Relaxed structures: Ti2Al3

Films of Ti2Al3 with (100) faces were cut to different thicknesses. Each has the bulk's composition, and bare surfaces. Indices refer to the conventional cell of the ordered crystal (I4/mmm). On the cubic axes of the simpler crystal in which Al and Ti aren't told apart, (100) is of the type {110}. The in-plane lattice was held at the bulk's, and all atoms relaxed.

Ti2Al3 (I4/mmm), relaxed in r2SCAN:
{"group": "I4/mmm", "cell": {"a": 2.789, "c": 21.105}, "sites": [["Al", "2b", 0, 0, 0.5], ["Al", "4e", 0, 0, 0.1003], ["Ti", "4e", 0, 0, 0.2997]]}

Ti2Al3 (I4/mmm), relaxed in PBEsol:
{"group": "I4/mmm", "cell": {"a": 2.779, "c": 21.067}, "sites": [["Al", "2b", 0, 0, 0.5], ["Al", "4e", 0, 0, 0.1015], ["Ti", "4e", 0, 0, 0.2991]]}

The (100) surface of Ti2Al3 (I4/mmm), 4.2 Å film, relaxed in r2SCAN:
15
Lattice="21.1001 0 0 0 2.7892 0 0 0 15.7826" pbc="T T F"
Al 0 1.395 6.531
Al 8.308 1.395 6.522
Al 12.792 1.395 6.522
Ti 4.3 1.395 6.622
Ti 16.8 1.395 6.622
Al 2.147 0 7.891
Ti 6.263 0 7.891
Al 10.55 0 7.891
Ti 14.837 0 7.891
Al 18.953 0 7.891
Ti 4.3 1.395 9.16
Ti 16.8 1.395 9.16
Al 0 1.395 9.252
Al 8.308 1.395 9.261
Al 12.792 1.395 9.261

The (100) surface of Ti2Al3 (I4/mmm), 4.2 Å film, relaxed in PBEsol:
15
Lattice="21.0704 0 0 0 2.779 0 0 0 15.7826" pbc="T T F"
Al 0 1.389 6.526
Al 8.272 1.389 6.517
Al 12.798 1.389 6.517
Ti 4.317 1.389 6.634
Ti 16.753 1.389 6.634
Al 2.152 0 7.891
Ti 6.245 0 7.891
Al 10.535 0 7.891
Ti 14.825 0 7.891
Al 18.918 0 7.891
Ti 4.317 1.389 9.148
Ti 16.753 1.389 9.148
Al 0 1.389 9.257
Al 8.272 1.389 9.266
Al 12.798 1.389 9.266

The (100) surface of Ti2Al3 (I4/mmm), 5.6 Å film, relaxed in r2SCAN:
20
Lattice="21.1001 0 0 0 2.7892 0 0 0 17.174" pbc="T T F"
Al 10.55 0 5.78
Ti 4.45 1.395 6.534
Ti 16.65 1.395 6.534
Al 8.501 1.395 6.9
Al 12.599 1.395 6.9
Al 2.259 0 7.489
Al 18.841 0 7.489
Ti 6.348 0 8.015
Ti 14.752 0 8.015
Al 0 1.395 8.5
Al 10.55 0 8.674
Ti 4.202 1.395 9.159
Ti 16.898 1.395 9.159
Al 8.291 1.395 9.685
Al 12.809 1.395 9.685
Al 2.049 0 10.274
Al 19.051 0 10.274
Ti 6.1 0 10.64
Ti 15 0 10.64
Al 0 1.395 11.394

The (100) surface of Ti2Al3 (I4/mmm), 5.6 Å film, relaxed in PBEsol:
20
Lattice="21.0704 0 0 0 2.779 0 0 0 17.174" pbc="T T F"
Al 10.535 0 5.862
Ti 4.525 1.389 6.544
Ti 16.546 1.389 6.544
Al 8.421 1.389 6.877
Al 12.65 1.389 6.877
Al 2.29 0 7.455
Al 18.78 0 7.455
Ti 6.345 0 8.042
Ti 14.725 0 8.042
Al 0 1.389 8.438
Al 10.535 0 8.736
Ti 4.19 1.389 9.132
Ti 16.88 1.389 9.132
Al 8.245 1.389 9.719
Al 12.825 1.389 9.719
Al 2.114 0 10.297
Al 18.956 0 10.297
Ti 6.011 0 10.63
Ti 15.06 0 10.63
Al 0 1.389 11.312

The (100) surface of Ti2Al3 (I4/mmm), 7.0 Å film, relaxed in r2SCAN:
25
Lattice="21.1001 0 0 0 2.7892 0 0 0 18.5653" pbc="T T F"
Al 0 1.395 6.587
Al 8.39 1.395 6.571
Al 12.71 1.395 6.571
Ti 4.337 1.395 6.661
Ti 16.763 1.395 6.661
Al 10.55 0 7.808
Al 2.17 0 7.869
Ti 6.323 0 7.882
Ti 14.777 0 7.882
Al 18.931 0 7.869
Al 0 1.395 9.283
Ti 4.222 1.395 9.283
Al 8.405 1.395 9.283
Al 12.695 1.395 9.283
Ti 16.878 1.395 9.283
Al 2.17 0 10.696
Ti 6.323 0 10.683
Ti 14.777 0 10.683
Al 18.931 0 10.696
Al 10.55 0 10.758
Ti 4.337 1.395 11.904
Ti 16.763 1.395 11.904
Al 0 1.395 11.978
Al 8.39 1.395 11.994
Al 12.71 1.395 11.994

The (100) surface of Ti2Al3 (I4/mmm), 7.0 Å film, relaxed in PBEsol:
25
Lattice="21.0704 0 0 0 2.779 0 0 0 18.5653" pbc="T T F"
Al 0 1.389 6.58
Al 8.34 1.389 6.557
Al 12.731 1.389 6.557
Ti 4.377 1.389 6.691
Ti 16.693 1.389 6.691
Al 10.535 0 7.768
Al 2.189 0 7.86
Ti 6.319 0 7.91
Ti 14.751 0 7.91
Al 18.881 0 7.86
Al 0 1.389 9.283
Ti 4.221 1.389 9.283
Al 8.4 1.389 9.283
Al 12.67 1.389 9.283
Ti 16.849 1.389 9.283
Al 2.189 0 10.705
Ti 6.319 0 10.656
Ti 14.751 0 10.656
Al 18.881 0 10.705
Al 10.535 0 10.797
Ti 4.377 1.389 11.874
Ti 16.693 1.389 11.874
Al 0 1.389 11.985
Al 8.34 1.389 12.009
Al 12.731 1.389 12.009

The (100) surface of Ti2Al3 (I4/mmm), 8.3 Å film, relaxed in r2SCAN:
30
Lattice="21.1001 0 0 0 2.7892 0 0 0 19.9566" pbc="T T F"
Al 0 1.395 6.601
Ti 4.581 1.395 6.594
Al 8.337 1.395 6.63
Al 12.763 1.395 6.63
Ti 16.519 1.395 6.594
Al 2.285 0 7.534
Al 18.815 0 7.534
Al 10.55 0 7.706
Ti 6.411 0 8.064
Ti 14.689 0 8.064
Ti 4.206 1.395 9.186
Ti 16.894 1.395 9.186
Al 0 1.395 9.283
Al 8.479 1.395 9.454
Al 12.622 1.395 9.454
Al 2.072 0 10.503
Al 19.029 0 10.503
Al 10.55 0 10.674
Ti 6.344 0 10.77
Ti 14.756 0 10.77
Ti 4.139 1.395 11.892
Ti 16.961 1.395 11.892
Al 0 1.395 12.251
Al 8.265 1.395 12.422
Al 12.835 1.395 12.422
Al 2.213 0 13.327
Al 18.887 0 13.327
Ti 5.969 0 13.363
Al 10.55 0 13.356
Ti 15.131 0 13.363

The (100) surface of Ti2Al3 (I4/mmm), 8.3 Å film, relaxed in PBEsol:
30
Lattice="21.0704 0 0 0 2.779 0 0 0 19.9566" pbc="T T F"
Al 0 1.389 6.628
Ti 4.631 1.389 6.631
Al 8.27 1.389 6.621
Al 12.8 1.389 6.621
Ti 16.439 1.389 6.631
Al 2.307 0 7.53
Al 18.763 0 7.53
Al 10.535 0 7.635
Ti 6.401 0 8.1
Ti 14.67 0 8.1
Ti 4.208 1.389 9.191
Ti 16.863 1.389 9.191
Al 0 1.389 9.311
Al 8.457 1.389 9.457
Al 12.613 1.389 9.457
Al 2.078 0 10.499
Al 18.993 0 10.499
Al 10.535 0 10.645
Ti 6.327 0 10.766
Ti 14.743 0 10.766
Ti 4.135 1.389 11.857
Ti 16.936 1.389 11.857
Al 0 1.389 12.321
Al 8.228 1.389 12.426
Al 12.843 1.389 12.426
Al 2.265 0 13.335
Ti 5.904 0 13.325
Al 10.535 0 13.328
Ti 15.166 0 13.325
Al 18.805 0 13.335
